Relaxed structures: V2H

One point defect at a time was put into V2H: V vacancy; N interstitial. The perfect cell has 24 atoms. Its lattice was held, and the atoms relaxed.

A neutral V vacancy in V2H (I41/amd), 24-atom cell, relaxed in PBEsol (Quantum ESPRESSO):
23
Lattice="-5.8075 0 0 0 -5.8075 0 0 0 6.6145" pbc="T T T"
V -4.372 -2.904 0.702
V -1.458 -2.904 0.719
H -0.002 -4.394 0.852
H -0.002 -1.413 0.852
V -4.397 0 0.853
V -1.469 0 0.981
V -2.96 -4.381 2.339
V -2.96 -1.426 2.339
H -4.419 -2.904 2.492
H -1.2 -2.904 2.492
V -5.803 -4.38 2.669
V -5.803 -1.428 2.669
V -1.567 0 4.027
H -2.839 -4.2 4.137
H -2.839 -1.607 4.137
V -4.356 -2.904 4.266
V -1.46 -2.904 4.25
V -0.014 -4.362 5.648
V -0.014 -1.445 5.648
H -4.309 0 5.646
H -1.406 0 5.798
V -2.945 -4.379 5.925
V -2.945 -1.429 5.925

A neutral N interstitial in V2H (I41/amd), 24-atom cell, relaxed in PBEsol (Quantum ESPRESSO):
25
Lattice="-5.8075 0 0 0 -5.8075 0 0 0 6.6145" pbc="T T T"
V -1.451 -2.808 0.723
H -0.057 -4.175 0.819
V -4.371 -2.866 0.839
H -0.04 -1.461 0.819
V -1.446 -5.708 0.956
V -4.399 -5.722 1.059
V -2.871 -4.253 2.359
V -2.861 -1.37 2.363
H -1.452 -2.825 2.48
H -4.356 -2.422 2.48
V -0.033 -4.253 2.602
V -0.043 -1.37 2.598
V -4.313 -5.722 3.902
V -1.458 -5.708 4.005
H -2.847 -4.175 4.142
V -4.34 -2.866 4.122
H -2.863 -1.461 4.142
V -1.453 -2.808 4.238
V -5.794 -4.301 5.66
V -5.798 -1.318 5.664
H -1.452 -5.765 5.788
N -4.356 -5.711 5.788
H -4.356 -2.425 5.788
V -2.918 -4.301 5.916
V -2.913 -1.318 5.911
